Orthorhombic FePtB2 from first principles

This crystal was modelled from FeNiB2 (Pmc21; itself made from FeB by substitution) by replacing Ni by Pt.

Method
We optimised the atoms and lattice with plane-wave PBEsol in VASP, keeping the symmetry. We then ran SCAN (VASP) on the result. For comparison we relaxed it with the machine-learned potential PET-OMat-S.

Computing times, on virtual CPUs of a shared server
Method | k-points | One run
PBEsol (VASP) | 12×9×7 | 86 s on 2 CPUs
SCAN (VASP) | 12×9×7 | 7.1 min on 4 CPUs
PET-OMat-S | n/a | under 1 s on 1 CPU
One run is the wall time to compute the 8-atom cell from scratch, at fixed geometry with those k-points, plus any analysis of its bands, orbitals and charges, which differs between methods.

The density of states is a broadened average over interpolated bands, and can be 20% or more from the value at the Fermi level itself. The orbitals' densities at the program's own Fermi level add up to more than the PBEsol density of states. Two such values in three are over 10% too low, and some by half. The properties listed below are for a state with no moment on Fe.

Structure
The crystal is orthorhombic (Pmc21). Its primitive cell in JSON:
{"lattice_angstrom": [[3.1819, 0.0, 0.0], [0.0, 4.1098, 0.0], [0.0, 0.0, 5.561]], "species": ["B", "B", "B", "B", "Fe", "Fe", "Pt", "Pt"], "fractional": [[0.0, 0.6632, 0.023], [0.5, 0.8917, 0.9703], [0.5, 0.1083, 0.4703], [0.0, 0.3368, 0.523], [0.0, 0.114, 0.1781], [0.0, 0.886, 0.6781], [0.5, 0.3778, 0.8287], [0.5, 0.6222, 0.3287]]}

Properties
Formation energy (eV/atom): PBEsol gives −0.176, PET-OMat-S gives −0.077
Volume per atom (Å³): PBEsol gives 9.09, PET-OMat-S gives 9.45
Bulk modulus (GPa): PET-OMat-S gives 209
Density of states within 0.4 eV of E_F (states/eV per atom): PBEsol gives 0.42, SCAN gives 0.33

It has no band gap in PBEsol, and the states at the Fermi level are mainly Fe d.

Stability
At 0 K, PET-OMat-S finds no imaginary vibration in a supercell of 32 atoms.